Crystal record: Co5Cu2 (R-3m)

The starting structure is that of Co (Fm-3m), with 2/7 of the Co replaced by Cu in one ordered arrangement.

Structure relaxed by r2SCAN in our DFT code. Also run on that structure: BEEF-vdW (VASP). Relaxed separately: PBEsol (our DFT code) and the machine-learned potential SevenNet-l3i5.

Computing times, on virtual CPUs of a shared AMD EPYC server
Method | k-points | One run
r2SCAN (our DFT code) | 16×16×16 | 3.7 min on 16 CPUs
r2SCAN (VASP) | 16×16×16 | not given
PBEsol (our DFT code) | 16×16×16 | 2.5 min on 4 CPUs
BEEF-vdW (VASP) | 16×16×16 | not given
r2SCAN+rVV10 (our DFT code) | 16×16×16 | 82 s on 4 CPUs
SevenNet-l3i5 | n/a | under 1 s on 1 CPU
PBEsol+DMFT (w2dynamics) | 16×16×16 | not given
One run is the wall time to compute the 7-atom cell from scratch, at fixed geometry with those k-points, plus any analysis of its bands, orbitals and charges, which differs between methods. DMFT's k-points and times are for primitive cells, which can have fewer atoms, and one run covers its bands and all the iterations of its loop.

r2SCAN tends to overstate a metal's moments. BEEF-vdW is a GGA with nonlocal correlation for dispersion forces, fitted with surface chemistry in mind. The density of states is a broadened average over interpolated bands, and can be 20% or more from the value at the Fermi level itself. Bulk Co5Cu2 was computed with parallel spins. At its relaxed geometry under PBEsol, one antiparallel start ends within 15 meV per magnetic atom, so the true order is left open.

data_Co5Cu2
_symmetry_space_group_name_H-M 'R-3m'
_symmetry_Int_Tables_number 166
_cell_length_a 2.478
_cell_length_b 2.478
_cell_length_c 43.258
_cell_angle_alpha 90
_cell_angle_beta 90
_cell_angle_gamma 120
loop_
_atom_site_label
_atom_site_fract_x
_atom_site_fract_y
_atom_site_fract_z
Co1 0 0 0.2131
Co2 0 0 0.5
Co3 0 0 0.3559
Cu1 0 0 0.0715

At 0 K, PBEsol finds no imaginary vibration at the zone centre. In r2SCAN it is unstable against its elements.

Property | r2SCAN | PBEsol | SevenNet-l3i5 | BEEF-vdW
Formation energy (eV/atom) | 0.057 | 0.072 | 0.030 | n/a
Spin moment per atom (μB) | 1.27 | 1.13 | n/a | 1.15
Volume per atom (Å³) | 10.95 | 10.67 | 11.22 | n/a
Bulk modulus (GPa) | n/a | 215 | 205 | n/a
Density of states at E_F (states/eV per atom) | 0.63 | 0.90 | n/a | 0.87
Shear modulus (GPa) | n/a | 97 | 72 | n/a
Debye temperature from elasticity (K) | n/a | 486 | 425 | n/a

It has no band gap in r2SCAN, and the states at the Fermi level are mainly Co d. Dynamical mean-field theory (PBEsol+DMFT in w2dynamics; U = 7.3 eV and J = 0.88 eV on Co d) describes the paramagnet at 600 K. Such results depend on U and J. The paramagnet is a Fermi liquid. It has a mass enhancement of 2.3 and unscreened d moments of up to 0.8 μB.